Orthorhombic CuBiSF2 from first principles

The starting structure is a calculated one from the Open Quantum Materials Database.

How was it computed?
The geometry is from HSE06 (our DFT code, 420 eV cutoff) under symmetry constraints. Single-point runs followed with r2SCAN+D3(BJ)+SOC (our DFT code). Values from r2SCAN (our DFT code) follow a separate relaxation.

Computing times, on virtual CPUs of a shared AMD EPYC server
Method | k-points | One run
HSE06 (our DFT code) | 7×7×4 | 63 s on 6 CPUs
HSE06 (VASP) | 4×4×2 | not given
r2SCAN (our DFT code) | 7×7×4 | 90 s on 1 CPU
r2SCAN+D3(BJ)+SOC (our DFT code) | 7×7×4 | 91 s on 2 CPUs
OFR2 (VASP) | 7×7×4 | not given
HSEsol (our DFT code) | 4×4×2 | 1.7 min on 1 CPU
One run is the wall time to compute the 10-atom cell from scratch, at fixed geometry with those k-points, plus any analysis of its bands, orbitals and charges, which differs between methods. Semilocal runs correct the energies, forces and stresses of HSE06 (VASP) and HSEsol (our DFT code) for a coarse k-mesh, and a single run's time leaves them out.

The formation energy's elemental references include the S8 molecule.

What does the calculation predict?
Property | HSE06 | r2SCAN | r2SCAN+D3(BJ)+SOC
Band gap (eV) | 3.12 | 1.91 | 1.81
Formation energy (eV/atom) | −1.412 | −1.469 | n/a
Volume per atom (Å³) | 18.46 | 17.69 | n/a
Harmonic-mean electron mass (m_e) | n/a | 0.426 | 0.674

In HSE06 the gap is indirect; the valence edge is mainly Cu d and S p; the conduction edge is mainly Bi p.

What is known of its stability?
At 0 K, PBEsol in our DFT code finds no imaginary vibration at the zone centre, though the machine-learned potential SevenNet-0 finds it unstable, with imaginary vibration at the zone centre (down to 38i cm⁻¹).

Where are the atoms?
The crystal is orthorhombic (Cmcm). Its primitive cell in JSON:
{"lattice_angstrom": [[1.9316, -6.6317, 0.0], [1.9316, 6.6317, 0.0], [0.0, 0.0, 7.2058]], "species": ["F", "F", "F", "F", "S", "S", "Cu", "Cu", "Bi", "Bi"], "fractional": [[0.6893, 0.3107, 0.5618], [0.3107, 0.6893, 0.4382], [0.3107, 0.6893, 0.0618], [0.6893, 0.3107, 0.9382], [0.0887, 0.9113, 0.25], [0.9113, 0.0887, 0.75], [0.0, 0.0, 0.0], [0.0, 0.0, 0.5], [0.7324, 0.2676, 0.25], [0.2676, 0.7324, 0.75]]}